Crystal record: Pd2AgLi (Fm-3m)

Pd2AgLi was derived from Pt2AgCu (Fm-3m; itself made from Pt2CuZn by substitution) by replacing Pt by Pd, then replacing Cu by Li.

How was it computed?
Structure relaxed by PBEsol in the program VASP. Also run on that structure: r2SCAN (GPAW). Relaxed separately: the machine-learned potential PET-OMat-S.

Computing times, on virtual CPUs of a shared server
Method | k-points | One run
PBEsol (VASP) | 10×10×10 | not given
PBE (GPAW) | 10×10×10 | 62 s on 2 CPUs
r2SCAN (GPAW) | 10×10×10 | 3.7 min on 2 CPUs
PET-OMat-S | n/a | under 1 s on 1 CPU
One run is the wall time to compute the 4-atom cell from scratch, at fixed geometry with those k-points, plus any analysis of its bands, orbitals and charges, which differs between methods.

A machine-learned potential finds that this structure, once disturbed, distorts and gains at least 19 meV per atom. The density of states is a broadened average over interpolated bands, and can be 20% or more from the value at the Fermi level itself. The orbitals' densities at the program's own Fermi level add up to more than the PBEsol density of states. Two such values in three are over 10% too low, and some by half. PBEsol: This metal's shear constants change too much with the k-mesh or smearing to give. The Fermi velocity is from interpolated bands, which at times puts it 10 to 20% too low.

Where are the atoms?
The crystal is cubic (Fm-3m). Its primitive cell in POSCAR format:
Pd2AgLi
1.0
0 3.0829 3.0829
3.0829 0 3.0829
3.0829 3.0829 0
Li Ag Pd
1 1 2
Direct
0 0 0
0.5 0.5 0.5
0.75 0.75 0.75
0.25 0.25 0.25

What does the calculation predict?
Property | Method and value
Formation energy (eV/atom) | PBEsol gives −0.166, PET-OMat-S gives −0.222
Volume per atom (Å³) | PBEsol gives 14.65, PET-OMat-S gives 15.51
Bulk modulus (GPa) | PET-OMat-S gives 96
Density of states at E_F (states/eV per atom) | PBEsol gives 0.36, r2SCAN gives 0.28
Highest phonon at Γ (cm⁻¹) | PBEsol gives 337, PET-OMat-S gives 312
Mean Fermi velocity (10⁵ m/s) | PBEsol gives 3.3, r2SCAN gives 4.3

It has no band gap in PBEsol, and the states at the Fermi level are mainly Pd d.

What is known of its stability?
At 0 K, PET-OMat-S finds it unstable, with imaginary vibration in a supercell of 32 atoms (down to 27i cm⁻¹).